Relaxed structures: ScGaN2

In ScGaN2, one N atom in 14 was replaced by C, O or S. All runs used one cell of 28 atoms, in which the atoms and the lattice relaxed.

C substituting for N in ScGaN2 (R-3m), 1 in 14, spin-polarized, relaxed in PBE (VASP):
{"group": "R3", "cell": {"a": 8.351, "c": 14.945}, "sites": [["C", "3a", 0, 0, 0.7414], ["Ga", "3a", 0, 0, 0.9997], ["Ga", "9b", 0.049, 0.8094, 0.6692], ["Ga", "9b", 0.1437, 0.4299, 0.0003], ["N", "3a", 0, 0, 0.2531], ["N", "9b", 0.0453, 0.8104, 0.414], ["N", "9b", 0.0466, 0.8089, 0.9198], ["N", "9b", 0.1398, 0.4249, 0.2508], ["N", "9b", 0.1433, 0.4318, 0.747], ["Sc", "3a", 0, 0, 0.5015], ["Sc", "9b", 0.0482, 0.8099, 0.1668], ["Sc", "9b", 0.1411, 0.427, 0.5001]]}

O substituting for N in ScGaN2 (R-3m), 1 in 14, relaxed in PBE (VASP):
{"group": "R3", "cell": {"a": 8.286, "c": 15.069}, "sites": [["Ga", "3a", 0, 0, 0], ["Ga", "9b", 0.0434, 0.236, 0.6664], ["Ga", "9b", 0.1319, 0.7159, 0.0044], ["N", "3a", 0, 0, 0.7464], ["N", "9b", 0.0467, 0.2349, 0.4107], ["N", "9b", 0.0501, 0.2408, 0.9205], ["N", "9b", 0.1418, 0.7157, 0.2538], ["N", "9b", 0.1445, 0.7156, 0.747], ["O", "3a", 0, 0, 0.2451], ["Sc", "3a", 0, 0, 0.4999], ["Sc", "9b", 0.0473, 0.2403, 0.1659], ["Sc", "9b", 0.1429, 0.7131, 0.5007]]}

S substituting for N in ScGaN2 (R-3m), 1 in 14, relaxed in PBE (VASP):
{"group": "R3", "cell": {"a": 8.408, "c": 15.28}, "sites": [["Ga", "3a", 0, 0, 0.0005], ["Ga", "9b", 0.0423, 0.7768, 0.6634], ["Ga", "9b", 0.1377, 0.4368, 0.0023], ["N", "3a", 0, 0, 0.2537], ["N", "9b", 0.0461, 0.8104, 0.4139], ["N", "9b", 0.049, 0.8127, 0.9192], ["N", "9b", 0.142, 0.4282, 0.745], ["N", "9b", 0.1472, 0.4217, 0.2512], ["S", "3a", 0, 0, 0.74], ["Sc", "3a", 0, 0, 0.5027], ["Sc", "9b", 0.0435, 0.809, 0.1642], ["Sc", "9b", 0.1272, 0.4132, 0.5086]]}
